Relaxed structures: Ni2Cu

In Ni2Cu, every Cu atom was replaced by Fe, Ru or Pd. Each began in the structure of Ni2Cu, and the atoms and the lattice relaxed within its symmetry.

Ni2Ru (P2/m), spin-polarized, relaxed in PBEsol (VASP):
{"group": "P2/m", "cell": {"a": 4.382, "b": 2.536, "c": 6.183, "beta": 90.45}, "sites": [["Ni", "1f", 0, 0.5, 0.5], ["Ni", "1g", 0.5, 0, 0.5], ["Ni", "2m", 0.1592, 0, 0.8264], ["Ru", "2n", 0.3378, 0.5, 0.1634]]}

Ni2Ru (P2/m), held on the lattice of Ni2Cu, relaxed in PBEsol (VASP):
{"group": "P2/m", "cell": {"a": 4.289, "b": 2.464, "c": 6.051, "beta": 90.24}, "sites": [["Ni", "1f", 0, 0.5, 0.5], ["Ni", "1g", 0.5, 0, 0.5], ["Ni", "2m", 0.1619, 0, 0.1747], ["Ru", "2n", 0.3342, 0.5, 0.8352]]}
